Computed properties of CaCdI4 (P2/m)

The starting structure is that of CaI2 (P-3m1), with half of the Ca replaced by Cd in one ordered arrangement.

Structure relaxed by PBE+D3(BJ) in a DFT program. Also run on that structure: the hybrid HSEsol. Relaxed separately: the machine-learned potential PET-MAD-S 1.6+D3(BJ).

Computing times, on virtual CPUs of a shared Intel Xeon (Granite Rapids) server
Method | k-points | One run
PBE+D3(BJ) | 4×6×4 | 20 s on 1 CPU
r2SCAN+rVV10 | 4×6×4 | 1.7 min on 1 CPU
HSEsol | 2×4×2 | 3.1 min on 1 CPU
PET-MAD-S 1.6+D3(BJ) | n/a | under 1 s on 1 CPU
One run is the wall time to compute the 6-atom cell from scratch, at fixed geometry with those k-points, plus any analysis of its bands, orbitals and charges, which differs between methods.

Spin-orbit coupling is left out of the properties listed below, though the crystal holds I. The formation energy's elemental references include the I2 molecule.

data_CaCdI4
_symmetry_space_group_name_H-M 'P2/m'
_symmetry_Int_Tables_number 10
_cell_length_a 6.901
_cell_length_b 4.324
_cell_length_c 7.509
_cell_angle_alpha 90
_cell_angle_beta 90.32
_cell_angle_gamma 90
loop_
_atom_site_label
_atom_site_fract_x
_atom_site_fract_y
_atom_site_fract_z
Ca1 0 0.5 0.5
Cd1 0 0 0
I1 0.2613 0 0.6744
I2 0.2511 0.5 0.1575

Ca has 6 I at 3.10 to 3.11 Å; Cd has 6 I at 3.01 to 3.05 Å.

At 0 K, PBE+D3(BJ) finds no imaginary vibration at the zone centre.

Property | Method and value
Band gap (eV) | PBE+D3(BJ) gives 2.29, HSEsol gives 3.18
Formation energy (eV/atom) | PBE+D3(BJ) gives −1.404, PET-MAD-S 1.6+D3(BJ) gives −1.538
Volume per atom (Å³) | PBE+D3(BJ) gives 37.34, PET-MAD-S 1.6+D3(BJ) gives 37.61
Bulk modulus (GPa) | PBE+D3(BJ) gives 15, PET-MAD-S 1.6+D3(BJ) gives 15
Harmonic-mean electron mass (m_e) | PBE+D3(BJ) gives 0.620
Shear modulus (GPa) | PBE+D3(BJ) gives 8, PET-MAD-S 1.6+D3(BJ) gives 8

In PBE+D3(BJ) the gap is indirect; the valence edge is mainly I p; the conduction edge is mainly Cd s and I p.